Relaxed structures: CrCoGe

Superlattices of CrCoGe and CrCoSi were built with (0001) interfaces. Each has n planes of Ge and then n of Si, and n was varied. Indices refer to the conventional cell of the ordered crystal (P63/mmc). Each stands free: its atoms and lattice relaxed, so the two kinds of layer share one in-plane lattice. The two pure crystals are given unstrained, in the same structure.

CrCoGe (P63/mmc), spin-polarized, relaxed in LDA (Quantum ESPRESSO):
{"group": "P6_3/mmc", "cell": {"a": 4.012, "c": 4.908}, "sites": [["Co", "2d", "1/3", "2/3", 0.75], ["Cr", "2a", 0, 0, 0], ["Ge", "2c", "1/3", "2/3", 0.25]]}

Cr2Co2SiGe (P-6m2), 1 + 1 superlattice, spin-polarized, relaxed in LDA (Quantum ESPRESSO) (doubtful):
{"group": "P-6m2", "cell": {"a": 3.973, "c": 4.84}, "sites": [["Co", "1d", "1/3", "2/3", 0.5], ["Co", "1e", "2/3", "1/3", 0], ["Cr", "2g", 0, 0, 0.2598], ["Ge", "1c", "1/3", "2/3", 0], ["Si", "1f", "2/3", "1/3", 0.5]]}

Cr2Co2SiGe (P-6m2), 3 + 3 superlattice, spin-polarized, relaxed in PBEsol (VASP):
{"group": "P-6m2", "cell": {"a": 4.004, "c": 14.849}, "sites": [["Co", "1d", "1/3", "2/3", 0.5], ["Co", "1e", "2/3", "1/3", 0], ["Co", "2h", "1/3", "2/3", 0.1606], ["Co", "2i", "2/3", "1/3", 0.3256], ["Cr", "2g", 0, 0, 0.0816], ["Cr", "2g", 0, 0, 0.2451], ["Cr", "2g", 0, 0, 0.4148], ["Ge", "1f", "2/3", "1/3", 0.5], ["Ge", "2h", "1/3", "2/3", 0.3317], ["Si", "1c", "1/3", "2/3", 0], ["Si", "2i", "2/3", "1/3", 0.1639]]}

Cr2Co2SiGe (P-3m1), 4 + 4 superlattice, spin-polarized, relaxed in PBEsol (VASP):
{"group": "P-3m1", "cell": {"a": 4.003, "c": 19.792}, "sites": [["Co", "2d", "1/3", "2/3", 0.0619], ["Co", "2d", "1/3", "2/3", 0.3059], ["Co", "2d", "1/3", "2/3", 0.5637], ["Co", "2d", "1/3", "2/3", 0.8192], ["Cr", "1a", 0, 0, 0], ["Cr", "1b", 0, 0, 0.5], ["Cr", "2c", 0, 0, 0.1225], ["Cr", "2c", 0, 0, 0.2449], ["Cr", "2c", 0, 0, 0.3727], ["Ge", "2d", "1/3", "2/3", 0.436], ["Ge", "2d", "1/3", "2/3", 0.6902], ["Si", "2d", "1/3", "2/3", 0.1848], ["Si", "2d", "1/3", "2/3", 0.9398]]}

CrCoSi (P63/mmc), spin-polarized, relaxed in LDA (Quantum ESPRESSO) (doubtful):
{"group": "P6_3/mmc", "cell": {"a": 3.929, "c": 4.767}, "sites": [["Co", "2d", "1/3", "2/3", 0.75], ["Cr", "2a", 0, 0, 0], ["Si", "2c", "1/3", "2/3", 0.25]]}
